Computed properties of TiFeTe2 (P-3m1)

This crystal was modelled from TiFeSe2 (P-3m1; itself made from TiS by substitution) by replacing Se by Te.

The geometry is from PBE (GPAW, 550 eV cutoff) under symmetry constraints. Values from the machine-learned potential MACE-MPA-0 follow a separate relaxation.

Computing times, on virtual CPUs of a shared server
Method | k-points | One run
PBE (GPAW) | 12×12×6 | 2.8 min on 4 CPUs
MACE-MPA-0 | n/a | under 1 s on 1 CPU
One run is the wall time to compute the 4-atom cell from scratch, at fixed geometry with those k-points, plus any analysis of its bands, orbitals and charges, which differs between methods.

The cell's proportions changed by 25% as it relaxed. The density of states is a broadened average over interpolated bands, and can be 20% or more from the value at the Fermi level itself. The orbitals' densities at the program's own Fermi level add up to more than the PBE density of states. Two such values in three are over 10% too low, and some by half. The Fermi velocity is from interpolated bands, which at times puts it 10 to 20% too low. The spins were started parallel, and another order may lie lower.

Property | PBE | MACE-MPA-0
Formation energy (eV/atom) | −0.279 | −0.324
Spin moment per atom (μB) | 0.42 | n/a
Volume per atom (Å³) | 20.21 | 19.66
Bulk modulus (GPa) | n/a | 64
Density of states at E_F (states/eV per atom) | 0.69 | n/a
Mean Fermi velocity (10⁵ m/s) | 2.5 | n/a

It has no band gap in PBE, and the states at the Fermi level are mainly Fe d and Ti d. Local-orbital LDA in the program CP2K has no result, as it failed a test of convergence.

At 0 K, MACE-MPA-0 finds no imaginary vibration in a supercell of 32 atoms.

The crystal is trigonal (P-3m1). Its primitive cell in POSCAR format:
TiFeTe2
1.0
0 2.0284 -3.5132
0 2.0284 3.5132
5.6728 0 0
Ti Fe Te
1 1 2
Direct
0 0 0.5
0 0 0
0.3333 0.6667 0.2232
0.6667 0.3333 0.7768